RuInF6 (R-3m)

RuInF6 was derived from RuAuF6 (R-3m) by replacing Au by In.

Our DFT code relaxed the cell in r2SCAN, with our DFT code's soft PAW datasets, plane waves to 500 eV, Gaussian smearing of 0.1 eV. That geometry also served for the hybrid HSE06 (our DFT code). A copy was also relaxed with PBEsol (our DFT code) and the machine-learned potential SevenNet-0.

Computing times, on virtual CPUs of a shared AMD EPYC server
Method | k-points | One run
r2SCAN (our DFT code) | 9×9×9 | 2.1 min on 1 CPU
r2SCAN (GPAW) | 9×9×9 | not given
PBEsol (our DFT code) | 9×9×9 | 66 s on 1 CPU
r2SCAN (our DFT code, second run) | 9×9×9 | 62 s on 1 CPU
MGGAC (VASP) | 9×9×9 | not given
HISS (our DFT code) | 5×5×5 | 46 s on 4 CPUs
HSE06 (our DFT code) | 9×9×9 | 58 s on 16 CPUs
HSE06 (VASP) | 5×5×5 | not given
SevenNet-0 | n/a | under 1 s on 1 CPU
PBEsol+DMFT (w2dynamics) | 8×8×8 | not given
One run is the wall time to compute the 8-atom cell from scratch, at fixed geometry with those k-points, plus any analysis of its bands, orbitals and charges, which differs between methods. DMFT's k-points and times are for primitive cells, which can have fewer atoms, and one run covers its bands and all the iterations of its loop.

Bulk RuInF6 was computed with parallel spins. At its relaxed geometry under PBEsol, the lower of two antiparallel starts ends about 25 meV per magnetic atom lower, so the moment, gap and stability given are not the ground state's.

Trigonal, R-3m (No. 166, hexagonal axes), with a = 7.535 Å, c = 7.442 Å
F 18h (0.2178, 0.4355, 0.017)
Ru 3b (0, 0, 1/2)
In 3a (0, 0, 0)

Ru has 6 F at 1.88 Å.

Band gap (eV): r2SCAN gives 0.20, HSE06 gives 0.59, PBEsol gives 0.17
Formation energy (eV/atom): r2SCAN gives −2.013, PBEsol gives −1.779, SevenNet-0 gives −1.793
Spin moment per atom (μB): r2SCAN gives 0.37, HSE06 gives 0.38, PBEsol gives 0.37
Volume per atom (Å³): r2SCAN gives 15.25, PBEsol gives 15.34, SevenNet-0 gives 14.04
Bulk modulus (GPa): PBEsol gives 14
Harmonic-mean electron mass (m_e): HSE06 gives 0.732
Harmonic-mean hole mass (m_e): HSE06 gives 0.41
Shear modulus (GPa): PBEsol gives 5
Debye temperature from elasticity (K): PBEsol gives 147
Highest TO phonon at Γ (cm⁻¹): PBEsol gives 607, SevenNet-0 gives 551

The r2SCAN gap is so narrow that the bands may be crossed or inverted. Dynamical mean-field theory (PBEsol+DMFT in w2dynamics; U = 4.8 eV and J = 0.62 eV on Ru d; a static U of 12 eV on F p) describes the paramagnet at 600 K. Such results depend on U and J, and a gap is typically 0.6 eV off. The paramagnet is an insulator, whose states are 2% Ru d just below the gap and 86% just above. It has a gap of about 0.8 eV and unscreened d moments of up to 2.7 μB.

At 0 K, PBEsol finds it unstable in this magnetic order.